Relaxed structures: BaTiO3

The crystal structure of BaTiO3 at 4 GPa was changed from Pm-3m to I4/mcm, Cmcm or Imma. The composition was held, and the atoms and the lattice relaxed at 4 GPa within each structure's symmetry.

BaTiO3 (Pm-3m), at 4 GPa, started as Pm-3m, relaxed in PBEsol:
{"group": "Pm-3m", "cell": {"a": 3.942}, "sites": [["Ba", "1b", 0.5, 0.5, 0.5], ["O", "3d", 0, 0, 0.5], ["Ti", "1a", 0, 0, 0]]}

BaTiO3 (Cmcm), at 4 GPa, relaxed in PBEsol:
{"group": "Cmcm", "cell": {"a": 3.071, "b": 10.854, "c": 7.571}, "sites": [["Ba", "4c", 0, 0.2582, 0.75], ["O", "4c", 0, 0.0425, 0.25], ["O", "8f", 0, 0.3839, 0.04], ["Ti", "4a", 0, 0, 0]]}
